Relaxed structures: La6InAgZn4

A uniaxial stress strained La6InAgZn4 along [001]. Positive strain is tensile. The atoms and the rest of the lattice relaxed, so that the only stress is the imposed one.

La6InAgZn4 (I4/mmm), relaxed in vdW-DF2 (VASP):
{"group": "I4/mmm", "cell": {"a": 5.533, "c": 23.64}, "sites": [["Ag", "2a", 0, 0, 0], ["In", "2b", 0, 0, 0.5], ["La", "4d", 0, 0.5, 0.25], ["La", "8g", 0, 0.5, 0.0888], ["Zn", "4e", 0, 0, 0.1694], ["Zn", "4e", 0, 0, 0.33]]}

La6InAgZn4 (I4/mmm), relaxed in HSE12 (our DFT code):
{"group": "I4/mmm", "cell": {"a": 5.41, "c": 22.969}, "sites": [["Ag", "2a", 0, 0, 0], ["In", "2b", 0, 0, 0.5], ["La", "4d", 0, 0.5, 0.25], ["La", "8g", 0, 0.5, 0.0894], ["Zn", "4e", 0, 0, 0.17], ["Zn", "4e", 0, 0, 0.3294]]}

La6InAgZn4 (I4/mmm), -2.4% uniaxial strain along [001], relaxed in r2SCAN (our DFT code):
{"group": "I4/mmm", "cell": {"a": 5.413, "c": 22.368}, "sites": [["Ag", "2a", 0, 0, 0], ["In", "2b", 0, 0, 0.5], ["La", "4d", 0, 0.5, 0.25], ["La", "8g", 0, 0.5, 0.0899], ["Zn", "4e", 0, 0, 0.1699], ["Zn", "4e", 0, 0, 0.3297]]}

La6InAgZn4 (I4/mmm), -2.4% uniaxial strain along [001], relaxed in PBEsol (our DFT code):
{"group": "I4/mmm", "cell": {"a": 5.316, "c": 22.039}, "sites": [["Ag", "2a", 0, 0, 0], ["In", "2b", 0, 0, 0.5], ["La", "4d", 0, 0.5, 0.25], ["La", "8g", 0, 0.5, 0.0898], ["Zn", "4e", 0, 0, 0.1703], ["Zn", "4e", 0, 0, 0.3297]]}

La6InAgZn4 (I4/mmm), -2.4% uniaxial strain along [001], relaxed in HSE06 (our DFT code):
{"group": "I4/mmm", "cell": {"a": 5.447, "c": 22.451}, "sites": [["Ag", "2a", 0, 0, 0], ["In", "2b", 0, 0, 0.5], ["La", "4d", 0, 0.5, 0.25], ["La", "8g", 0, 0.5, 0.0892], ["Zn", "4e", 0, 0, 0.1699], ["Zn", "4e", 0, 0, 0.33]]}

La6InAgZn4 (I4/mmm), -2.4% uniaxial strain along [001], relaxed in HSE12 (our DFT code):
{"group": "I4/mmm", "cell": {"a": 5.46, "c": 22.434}, "sites": [["Ag", "2a", 0, 0, 0], ["In", "2b", 0, 0, 0.5], ["La", "4d", 0, 0.5, 0.25], ["La", "8g", 0, 0.5, 0.0892], ["Zn", "4e", 0, 0, 0.1699], ["Zn", "4e", 0, 0, 0.33]]}

La6InAgZn4 (I4/mmm), -1.2% uniaxial strain along [001], relaxed in r2SCAN (our DFT code):
{"group": "I4/mmm", "cell": {"a": 5.387, "c": 22.643}, "sites": [["Ag", "2a", 0, 0, 0], ["In", "2b", 0, 0, 0.5], ["La", "4d", 0, 0.5, 0.25], ["La", "8g", 0, 0.5, 0.09], ["Zn", "4e", 0, 0, 0.17], ["Zn", "4e", 0, 0, 0.3295]]}

La6InAgZn4 (I4/mmm), -1.2% uniaxial strain along [001], relaxed in PBEsol (our DFT code):
{"group": "I4/mmm", "cell": {"a": 5.29, "c": 22.31}, "sites": [["Ag", "2a", 0, 0, 0], ["In", "2b", 0, 0, 0.5], ["La", "4d", 0, 0.5, 0.25], ["La", "8g", 0, 0.5, 0.0899], ["Zn", "4e", 0, 0, 0.1704], ["Zn", "4e", 0, 0, 0.3295]]}

La6InAgZn4 (I4/mmm), -1.2% uniaxial strain along [001], relaxed in HSE06 (our DFT code):
{"group": "I4/mmm", "cell": {"a": 5.422, "c": 22.727}, "sites": [["Ag", "2a", 0, 0, 0], ["In", "2b", 0, 0, 0.5], ["La", "4d", 0, 0.5, 0.25], ["La", "8g", 0, 0.5, 0.0893], ["Zn", "4e", 0, 0, 0.1699], ["Zn", "4e", 0, 0, 0.3297]]}

La6InAgZn4 (I4/mmm), -1.2% uniaxial strain along [001], relaxed in HSE12 (our DFT code):
{"group": "I4/mmm", "cell": {"a": 5.434, "c": 22.71}, "sites": [["Ag", "2a", 0, 0, 0], ["In", "2b", 0, 0, 0.5], ["La", "4d", 0, 0.5, 0.25], ["La", "8g", 0, 0.5, 0.0893], ["Zn", "4e", 0, 0, 0.1699], ["Zn", "4e", 0, 0, 0.3297]]}

La6InAgZn4 (I4/mmm), +1.2% uniaxial strain along [001], relaxed in r2SCAN (our DFT code):
{"group": "I4/mmm", "cell": {"a": 5.337, "c": 23.193}, "sites": [["Ag", "2a", 0, 0, 0], ["In", "2b", 0, 0, 0.5], ["La", "4d", 0, 0.5, 0.25], ["La", "8g", 0, 0.5, 0.0901], ["Zn", "4e", 0, 0, 0.17], ["Zn", "4e", 0, 0, 0.329]]}

La6InAgZn4 (I4/mmm), +1.2% uniaxial strain along [001], relaxed in PBEsol (our DFT code):
{"group": "I4/mmm", "cell": {"a": 5.239, "c": 22.852}, "sites": [["Ag", "2a", 0, 0, 0], ["In", "2b", 0, 0, 0.5], ["La", "4d", 0, 0.5, 0.25], ["La", "8g", 0, 0.5, 0.0899], ["Zn", "4e", 0, 0, 0.1704], ["Zn", "4e", 0, 0, 0.3292]]}

La6InAgZn4 (I4/mmm), +1.2% uniaxial strain along [001], relaxed in HSE06 (our DFT code):
{"group": "I4/mmm", "cell": {"a": 5.373, "c": 23.279}, "sites": [["Ag", "2a", 0, 0, 0], ["In", "2b", 0, 0, 0.5], ["La", "4d", 0, 0.5, 0.25], ["La", "8g", 0, 0.5, 0.0895], ["Zn", "4e", 0, 0, 0.17], ["Zn", "4e", 0, 0, 0.3292]]}

La6InAgZn4 (I4/mmm), +1.2% uniaxial strain along [001], relaxed in HSE12 (our DFT code):
{"group": "I4/mmm", "cell": {"a": 5.384, "c": 23.262}, "sites": [["Ag", "2a", 0, 0, 0], ["In", "2b", 0, 0, 0.5], ["La", "4d", 0, 0.5, 0.25], ["La", "8g", 0, 0.5, 0.0895], ["Zn", "4e", 0, 0, 0.17], ["Zn", "4e", 0, 0, 0.3291]]}

La6InAgZn4 (I4/mmm), +2.4% uniaxial strain along [001], relaxed in r2SCAN (our DFT code):
{"group": "I4/mmm", "cell": {"a": 5.312, "c": 23.468}, "sites": [["Ag", "2a", 0, 0, 0], ["In", "2b", 0, 0, 0.5], ["La", "4d", 0, 0.5, 0.25], ["La", "8g", 0, 0.5, 0.0901], ["Zn", "4e", 0, 0, 0.17], ["Zn", "4e", 0, 0, 0.3287]]}

La6InAgZn4 (I4/mmm), +2.4% uniaxial strain along [001], relaxed in PBEsol (our DFT code):
{"group": "I4/mmm", "cell": {"a": 5.213, "c": 23.123}, "sites": [["Ag", "2a", 0, 0, 0], ["In", "2b", 0, 0, 0.5], ["La", "4d", 0, 0.5, 0.25], ["La", "8g", 0, 0.5, 0.0899], ["Zn", "4e", 0, 0, 0.1703], ["Zn", "4e", 0, 0, 0.329]]}

La6InAgZn4 (I4/mmm), +2.4% uniaxial strain along [001], relaxed in vdW-DF2 (VASP):
{"group": "I4/mmm", "cell": {"a": 5.486, "c": 24.21}, "sites": [["Ag", "2a", 0, 0, 0], ["In", "2b", 0, 0, 0.5], ["La", "4d", 0, 0.5, 0.25], ["La", "8g", 0, 0.5, 0.0887], ["Zn", "4e", 0, 0, 0.1694], ["Zn", "4e", 0, 0, 0.3297]]}

La6InAgZn4 (I4/mmm), +2.4% uniaxial strain along [001], relaxed in r2SCAN+SOC (our DFT code):
{"group": "I4/mmm", "cell": {"a": 5.312, "c": 23.469}, "sites": [["Ag", "2a", 0, 0, 0], ["In", "2b", 0, 0, 0.5], ["La", "4d", 0, 0.5, 0.25], ["La", "8g", 0, 0.5, 0.09], ["Zn", "4e", 0, 0, 0.17], ["Zn", "4e", 0, 0, 0.3287]]}

La6InAgZn4 (I4/mmm), +2.4% uniaxial strain along [001], relaxed in HSE06 (our DFT code):
{"group": "I4/mmm", "cell": {"a": 5.349, "c": 23.555}, "sites": [["Ag", "2a", 0, 0, 0], ["In", "2b", 0, 0, 0.5], ["La", "4d", 0, 0.5, 0.25], ["La", "8g", 0, 0.5, 0.0896], ["Zn", "4e", 0, 0, 0.17], ["Zn", "4e", 0, 0, 0.3289]]}

La6InAgZn4 (I4/mmm), +2.4% uniaxial strain along [001], relaxed in HSE12 (our DFT code):
{"group": "I4/mmm", "cell": {"a": 5.36, "c": 23.538}, "sites": [["Ag", "2a", 0, 0, 0], ["In", "2b", 0, 0, 0.5], ["La", "4d", 0, 0.5, 0.25], ["La", "8g", 0, 0.5, 0.0896], ["Zn", "4e", 0, 0, 0.17], ["Zn", "4e", 0, 0, 0.3287]]}

La6InAgZn4 (I4/mmm), +2.4% uniaxial strain along [001], other dimensions held, relaxed in r2SCAN (our DFT code):
{"group": "I4/mmm", "cell": {"a": 5.362, "c": 23.468}, "sites": [["Ag", "2a", 0, 0, 0], ["In", "2b", 0, 0, 0.5], ["La", "4d", 0, 0.5, 0.25], ["La", "8g", 0, 0.5, 0.0899], ["Zn", "4e", 0, 0, 0.1699], ["Zn", "4e", 0, 0, 0.3288]]}

La6InAgZn4 (I4/mmm), +2.4% uniaxial strain along [001], other dimensions held, relaxed in PBEsol (our DFT code):
{"group": "I4/mmm", "cell": {"a": 5.264, "c": 23.123}, "sites": [["Ag", "2a", 0, 0, 0], ["In", "2b", 0, 0, 0.5], ["La", "4d", 0, 0.5, 0.25], ["La", "8g", 0, 0.5, 0.0898], ["Zn", "4e", 0, 0, 0.1703], ["Zn", "4e", 0, 0, 0.3291]]}

La6InAgZn4 (I4/mmm), +2.4% uniaxial strain along [001], other dimensions held, relaxed in HSE06 (our DFT code):
{"group": "I4/mmm", "cell": {"a": 5.397, "c": 23.555}, "sites": [["Ag", "2a", 0, 0, 0], ["In", "2b", 0, 0, 0.5], ["La", "4d", 0, 0.5, 0.25], ["La", "8g", 0, 0.5, 0.0893], ["Zn", "4e", 0, 0, 0.1699], ["Zn", "4e", 0, 0, 0.3291]]}

La6InAgZn4 (I4/mmm), +2.4% uniaxial strain along [001], other dimensions held, relaxed in HSE12 (our DFT code):
{"group": "I4/mmm", "cell": {"a": 5.409, "c": 23.538}, "sites": [["Ag", "2a", 0, 0, 0], ["In", "2b", 0, 0, 0.5], ["La", "4d", 0, 0.5, 0.25], ["La", "8g", 0, 0.5, 0.0893], ["Zn", "4e", 0, 0, 0.1699], ["Zn", "4e", 0, 0, 0.3289]]}
